Monoclinic Cs4MoWO4S4 from first principles

This crystal was derived from Cs2MoO2S2 (C2/c) by replacing 50% of the Mo by W in an ordered pattern.

HSE06: hybrid DFT (our DFT code), gave the structure
r2SCAN: meta-GGA DFT (our DFT code), relaxed for itself
SevenNet-l3i5: machine-learned potential, relaxed for itself

Computing times, on virtual CPUs of a shared AMD EPYC server
Method | k-points | One run
HSE06 (our DFT code) | 5×5×3 | 84 s on 6 CPUs
r2SCAN (our DFT code) | 5×5×3 | 2.5 min on 1 CPU
LAK (VASP) | 5×5×3 | not given
mTASK (VASP) | 5×5×3 | not given
DD-r2SCANH (our DFT code) | 3×3×2 | 1.9 min on 2 CPUs
SevenNet-l3i5 | n/a | under 1 s on 1 CPU
One run is the wall time to compute the 14-atom cell from scratch, at fixed geometry with those k-points, plus any analysis of its bands, orbitals and charges, which differs between methods. One run of DD-r2SCANH (our DFT code) leaves out the run for its permittivity.

Spin-orbit coupling is left out of the properties listed below, though the crystal holds W. The formation energy's elemental references include the S8 molecule.

The crystal is monoclinic (C2). Its primitive cell in extended XYZ format, in Å:
14
Lattice="3.1418 -6.5792 -0.1173 7.2905 -0.0683 -0.1173 -4.7919 3.0534 9.0899" pbc="T T T"
O 2.484 -2.074 7.334
O 3.158 -1.534 1.526
O 0.315 -0.692 6.066
O 5.312 -2.906 2.784
S 2.355 -3.726 3.775
S 3.292 0.132 5.07
S 3.665 -4.56 0.535
S 1.974 0.972 8.33
W 1.939 -0.537 6.7
Mo 3.705 -3.052 2.155
Cs -1.533 1.478 7.486
Cs 7.174 -5.069 1.376
Cs 5.232 -2.832 5.914
Cs 0.411 -0.759 2.935

Band gap (eV): HSE06 gives 3.50, r2SCAN gives 2.72
Formation energy (eV/atom): HSE06 gives −1.637, r2SCAN gives −1.798
Volume per atom (Å³): HSE06 gives 30.64, r2SCAN gives 29.20, SevenNet-l3i5 gives 32.59
Bulk modulus (GPa): SevenNet-l3i5 gives 10

Local-orbital LDA in the program SIESTA disagrees on the volume per atom, giving 25.41 Å³. The hybrid DD-r2SCANH in our DFT code disagrees on the band gap, giving 4.94 eV.

At 0 K, HSE06 finds no imaginary vibration at the zone centre.